Trigonal NbTi2RuN4 from first principles

NbTi2RuN4 was built from NbMo2RuN4 (P3m1; itself made from MoN by substitution) by replacing Mo by Ti.

Method
PBEsol: plane-wave DFT, gave the structure
HSE06: hybrid DFT, at the PBEsol geometry
PET-MAD-S 1.6: machine-learned potential, relaxed for itself
r2SCAN: meta-GGA DFT, relaxed for itself

Computing times, on virtual CPUs of a shared AMD EPYC server
Method | k-points | One run
PBEsol | 16×16×4 | 42 s on 1 CPU
r2SCAN | 16×16×4 | 65 s on 1 CPU
HSE06 | 13×13×3 | 59 s on 4 CPUs
HSE12s | 13×13×3 | 71 s on 4 CPUs
PET-MAD-S 1.6 | n/a | under 1 s on 1 CPU
One run is the wall time to compute the 8-atom cell from scratch, at fixed geometry with those k-points, plus any analysis of its bands, orbitals and charges, which differs between methods.

HSE06 tends to make a metal's bands too wide and its moments too large, so a GGA is often nearer to measurement. The density of states is a broadened average over interpolated bands, and can be 20% or more from the value at the Fermi level itself.

Properties
Property | Method and value
Formation energy (eV/atom) | PBEsol gives −1.028, PET-MAD-S 1.6 gives −1.120, r2SCAN gives −1.034
Volume per atom (Å³) | PBEsol gives 9.84, PET-MAD-S 1.6 gives 10.06, r2SCAN gives 10.06
Bulk modulus (GPa) | PBEsol gives 308, PET-MAD-S 1.6 gives 261
Density of states at E_F (states/eV per atom) | PBEsol gives 0.67, HSE06 gives 0.36, r2SCAN gives 0.54
Shear modulus (GPa) | PBEsol gives 162, PET-MAD-S 1.6 gives 148
Debye temperature from elasticity (K) | PBEsol gives 729, PET-MAD-S 1.6 gives 698
Highest phonon at Γ (cm⁻¹) | PBEsol gives 601, PET-MAD-S 1.6 gives 667

It has no band gap in PBEsol, and the states at the Fermi level are mainly Ti d and Ru d. It has none in HSE06 or HSE12s either.

Stability
At 0 K, PBEsol finds no imaginary vibration in a supercell of 400 atoms.

Structure
Trigonal, P3m1 (No. 156), with a = 2.906 Å, c = 10.763 Å
N 1b (1/3, 2/3, 0.3815), 1c (2/3, 1/3, 0.6238), 1c (2/3, 1/3, 0.8695), 1b (1/3, 2/3, 0.1218)
Nb 1a (0, 0, 0.2493)
Ti 1a (0, 0, 0.7532), 1a (0, 0, 0.5058)
Ru 1a (0, 0, 0.9952)